Relaxed structures: In2GaAlO6

In In2GaAlO6, one In atom in 6 was replaced by Cd or Sn. All runs used one cell of 30 atoms, in which the atoms and the lattice relaxed.

Cd substituting for In in In2GaAlO6 (P-6m2), 1 in 6, spin-polarized, relaxed in PBEsol (VASP):
{"group": "P31m", "cell": {"a": 5.718, "c": 12.001}, "sites": [["Al", "3c", 0, 0.3322, 0.0007], ["Cd", "1a", 0, 0, 0.7527], ["Ga", "3c", 0, 0.667, 0.5003], ["In", "1a", 0, 0, 0.2451], ["In", "2b", "1/3", "2/3", 0.2479], ["In", "2b", "1/3", "2/3", 0.754], ["O", "1a", 0, 0, 0.0012], ["O", "1a", 0, 0, 0.5001], ["O", "2b", "1/3", "2/3", 0.0031], ["O", "2b", "1/3", "2/3", 0.4944], ["O", "3c", 0, 0.3347, 0.1566], ["O", "3c", 0, 0.3447, 0.8468], ["O", "3c", 0, 0.6538, 0.662], ["O", "3c", 0, 0.6687, 0.3344]]}

Sn substituting for In in In2GaAlO6 (P-6m2), 1 in 6, relaxed in PBEsol (VASP):
{"group": "P31m", "cell": {"a": 5.709, "c": 12.105}, "sites": [["Al", "3c", 0, 0.3323, 0.0009], ["Ga", "3c", 0, 0.6673, 0.4971], ["In", "1a", 0, 0, 0.2456], ["In", "2b", "1/3", "2/3", 0.2446], ["In", "2b", "1/3", "2/3", 0.7534], ["O", "1a", 0, 0, 0.5003], ["O", "1a", 0, 0, 0.9995], ["O", "2b", "1/3", "2/3", 0.5073], ["O", "2b", "1/3", "2/3", 0.9959], ["O", "3c", 0, 0.3228, 0.8427], ["O", "3c", 0, 0.3338, 0.1548], ["O", "3c", 0, 0.665, 0.335], ["O", "3c", 0, 0.6796, 0.6683], ["Sn", "1a", 0, 0, 0.7556]]}
